Computed properties of Ti2HfC (P63/mmc)

Ti2HfC was modelled from Ti2AlC (P63/mmc) by replacing Al by Hf.

How was it computed?
We optimised the atoms and lattice with plane-wave r2SCAN in our DFT code, keeping the symmetry. For comparison we relaxed it with the hybrid HSE06 (our DFT code) and PBEsol (our DFT code).

Computing times, on virtual CPUs of a shared AMD EPYC server
Method | k-points | One run
r2SCAN (our DFT code) | 15×15×3 | 40 s on 1 CPU
PBEsol (our DFT code) | 15×15×3 | 39 s on 1 CPU
r2SCAN+SOC (our DFT code) | 15×15×3 | 1.9 min on 6 CPUs
OFR2 (VASP) | 15×15×3 | not given
HSE06 (our DFT code) | 12×12×3 | 38 s on 8 CPUs
One run is the wall time to compute the 8-atom cell from scratch, at fixed geometry with those k-points, plus any analysis of its bands, orbitals and charges, which differs between methods.

The formation energy's elemental references include diamond-cubic C. The resistivity is only the part that phonons cause in a perfect, ordered crystal, by the Boltzmann equation with harmonic phonons and no thermal expansion. In tests, half of 74 compounds measured 1.1 to 2 times r2SCAN's value, or 1.2 to 2.1 times PBEsol's, in part from their defects. A quarter measured more, carbides often several times as much, and a few about a third less than was computed. Spin-orbit coupling is left out, and can matter with Hf: in tests with Ta, W, Re, Ir and Pt, leaving it out put the resistivity 4 to 36% low. The mean over directions is the inverse of the mean conductivity, and is near a polycrystal's value. HSE06 tends to make a metal's bands too wide and its moments too large, so a GGA is often nearer to measurement.

Where are the atoms?
The crystal is hexagonal, P63/mmc (No. 194), with a = 3.067 Å, c = 15.049 Å. Its sites are C 2a (0, 0, 0); Hf 2c (1/3, 2/3, 1/4); Ti 4f (2/3, 1/3, 0.0780).

What does the calculation predict?
Property | r2SCAN | HSE06 | PBEsol
Formation energy (eV/atom) | −0.541 | −0.530 | −0.494
Volume per atom (Å³) | 15.32 | 15.26 | 14.90
Resistivity from phonons at 300 K (mean over directions), in μΩ cm | 41.2 | n/a | 40.9
Bulk modulus (GPa) | n/a | 144 | 139

It has no band gap in r2SCAN, and the states at the Fermi level are mainly Ti d and Hf d. It has none in HSE06 either.

What is known of its stability?
At 0 K, r2SCAN finds no imaginary vibration in a supercell of 400 atoms.